Relaxed structures: WMo2S6

In WMo2S6, every Mo atom was replaced by Ti, Nb or Re. Each began in the structure of WMo2S6, and the atoms and the lattice relaxed within its symmetry.

WMo2S6 (P-6m2), unstable to distortion according to a learned potential, relaxed in r2SCAN+D3(BJ) (VASP):
{"group": "P-6m2", "cell": {"a": 3.168, "c": 19.08}, "sites": [["Mo", "2h", "1/3", "2/3", 0.3239], ["S", "2g", 0, 0, 0.2424], ["S", "2g", 0, 0, 0.4053], ["S", "2h", "1/3", "2/3", 0.0818], ["W", "1a", 0, 0, 0]]}

WMo2S6 (P-6m2), unstable to distortion according to a learned potential, relaxed in rev-vdW-DF2 (VASP):
{"group": "P-6m2", "cell": {"a": 3.167, "c": 19.105}, "sites": [["Mo", "2h", "1/3", "2/3", 0.3236], ["S", "2g", 0, 0, 0.2415], ["S", "2g", 0, 0, 0.4057], ["S", "2h", "1/3", "2/3", 0.0826], ["W", "1a", 0, 0, 0]]}

WMo2S6 (P-6m2), unstable to distortion according to a learned potential, relaxed in BEEF-vdW (VASP):
{"group": "P-6m2", "cell": {"a": 3.191, "c": 20.273}, "sites": [["Mo", "2h", "1/3", "2/3", 0.3276], ["S", "2g", 0, 0, 0.2503], ["S", "2g", 0, 0, 0.4048], ["S", "2h", "1/3", "2/3", 0.0776], ["W", "1a", 0, 0, 0]]}

WMo2S6 (P-6m2), unstable to distortion according to a learned potential, relaxed in LDA (SIESTA):
{"group": "P-6m2", "cell": {"a": 3.128, "c": 18.535}, "sites": [["Mo", "2h", "1/3", "2/3", 0.3216], ["S", "2g", 0, 0, 0.2373], ["S", "2g", 0, 0, 0.4059], ["S", "2h", "1/3", "2/3", 0.0847], ["W", "1a", 0, 0, 0]]}

WTi2S6 (P-6m2), unstable to distortion according to a learned potential, relaxed in rev-vdW-DF2 (VASP):
{"group": "P-6m2", "cell": {"a": 3.262, "c": 18.558}, "sites": [["S", "2g", 0, 0, 0.2446], ["S", "2g", 0, 0, 0.4086], ["S", "2h", "1/3", "2/3", 0.0831], ["Ti", "2h", "1/3", "2/3", 0.327], ["W", "1a", 0, 0, 0]]}

WTi2S6 (P-6m2), unstable to distortion according to a learned potential, relaxed in BEEF-vdW (VASP):
{"group": "P-6m2", "cell": {"a": 3.294, "c": 19.804}, "sites": [["S", "2g", 0, 0, 0.2518], ["S", "2g", 0, 0, 0.4052], ["S", "2h", "1/3", "2/3", 0.0776], ["Ti", "2h", "1/3", "2/3", 0.3287], ["W", "1a", 0, 0, 0]]}

WTi2S6 (P-6m2), unstable to distortion according to a learned potential, relaxed in LDA (SIESTA):
{"group": "P-6m2", "cell": {"a": 3.213, "c": 17.764}, "sites": [["S", "2g", 0, 0, 0.2418], ["S", "2g", 0, 0, 0.4123], ["S", "2h", "1/3", "2/3", 0.0865], ["Ti", "2h", "1/3", "2/3", 0.3278], ["W", "1a", 0, 0, 0]]}

WNb2S6 (P-6m2), unstable to distortion according to a learned potential, relaxed in rev-vdW-DF2 (VASP):
{"group": "P-6m2", "cell": {"a": 3.269, "c": 18.66}, "sites": [["Nb", "2h", "1/3", "2/3", 0.3272], ["S", "2g", 0, 0, 0.2418], ["S", "2g", 0, 0, 0.4118], ["S", "2h", "1/3", "2/3", 0.0826], ["W", "1a", 0, 0, 0]]}

WNb2S6 (P-6m2), unstable to distortion according to a learned potential, relaxed in BEEF-vdW (VASP):
{"group": "P-6m2", "cell": {"a": 3.296, "c": 19.853}, "sites": [["Nb", "2h", "1/3", "2/3", 0.3285], ["S", "2g", 0, 0, 0.2487], ["S", "2g", 0, 0, 0.408], ["S", "2h", "1/3", "2/3", 0.0774], ["W", "1a", 0, 0, 0]]}

WNb2S6 (P-6m2), unstable to distortion according to a learned potential, relaxed in LDA (SIESTA):
{"group": "P-6m2", "cell": {"a": 3.224, "c": 18.018}, "sites": [["Nb", "2h", "1/3", "2/3", 0.3273], ["S", "2g", 0, 0, 0.2391], ["S", "2g", 0, 0, 0.4142], ["S", "2h", "1/3", "2/3", 0.0851], ["W", "1a", 0, 0, 0]]}

WRe2S6 (P-6m2), unstable to distortion according to a learned potential, relaxed in r2SCAN+D3(BJ) (VASP):
{"group": "P-6m2", "cell": {"a": 3.233, "c": 18.656}, "sites": [["Re", "2h", "1/3", "2/3", 0.3247], ["S", "2g", 0, 0, 0.2457], ["S", "2g", 0, 0, 0.4037], ["S", "2h", "1/3", "2/3", 0.0825], ["W", "1a", 0, 0, 0]]}

WRe2S6 (P-6m2), unstable to distortion according to a learned potential, relaxed in rev-vdW-DF2 (VASP):
{"group": "P-6m2", "cell": {"a": 3.147, "c": 18.879}, "sites": [["Re", "2h", "1/3", "2/3", 0.3264], ["S", "2g", 0, 0, 0.2435], ["S", "2g", 0, 0, 0.4116], ["S", "2h", "1/3", "2/3", 0.0841], ["W", "1a", 0, 0, 0]]}

WRe2S6 (P-6m2), unstable to distortion according to a learned potential, relaxed in BEEF-vdW (VASP):
{"group": "P-6m2", "cell": {"a": 3.267, "c": 19.819}, "sites": [["Re", "2h", "1/3", "2/3", 0.328], ["S", "2g", 0, 0, 0.2535], ["S", "2g", 0, 0, 0.4025], ["S", "2h", "1/3", "2/3", 0.0781], ["W", "1a", 0, 0, 0]]}

WRe2S6 (P-6m2), unstable to distortion according to a learned potential, relaxed in LDA (SIESTA):
{"group": "P-6m2", "cell": {"a": 3.1, "c": 18.322}, "sites": [["Re", "2h", "1/3", "2/3", 0.3245], ["S", "2g", 0, 0, 0.239], ["S", "2g", 0, 0, 0.4122], ["S", "2h", "1/3", "2/3", 0.0864], ["W", "1a", 0, 0, 0]]}

WTi2S6 (P-6m2), held on the lattice of WMo2S6, relaxed in r2SCAN+D3(BJ) (VASP):
{"group": "P-6m2", "cell": {"a": 3.169, "c": 19.083}, "sites": [["S", "2g", 0, 0, 0.2457], ["S", "2g", 0, 0, 0.4067], ["S", "2h", "1/3", "2/3", 0.0818], ["Ti", "2h", "1/3", "2/3", 0.3263], ["W", "1a", 0, 0, 0]]}

WTi2S6 (P-6m2), held on the lattice of WMo2S6, relaxed in rev-vdW-DF2 (VASP):
{"group": "P-6m2", "cell": {"a": 3.167, "c": 19.103}, "sites": [["S", "2g", 0, 0, 0.2455], ["S", "2g", 0, 0, 0.4078], ["S", "2h", "1/3", "2/3", 0.0826], ["Ti", "2h", "1/3", "2/3", 0.3269], ["W", "1a", 0, 0, 0]]}

WTi2S6 (P-6m2), held on the lattice of WMo2S6, relaxed in BEEF-vdW (VASP):
{"group": "P-6m2", "cell": {"a": 3.191, "c": 20.273}, "sites": [["S", "2g", 0, 0, 0.2525], ["S", "2g", 0, 0, 0.4051], ["S", "2h", "1/3", "2/3", 0.0776], ["Ti", "2h", "1/3", "2/3", 0.3289], ["W", "1a", 0, 0, 0]]}

WTi2S6 (P-6m2), held on the lattice of WMo2S6, relaxed in LDA (SIESTA):
{"group": "P-6m2", "cell": {"a": 3.128, "c": 18.539}, "sites": [["S", "2g", 0, 0, 0.2433], ["S", "2g", 0, 0, 0.41], ["S", "2h", "1/3", "2/3", 0.0847], ["Ti", "2h", "1/3", "2/3", 0.327], ["W", "1a", 0, 0, 0]]}
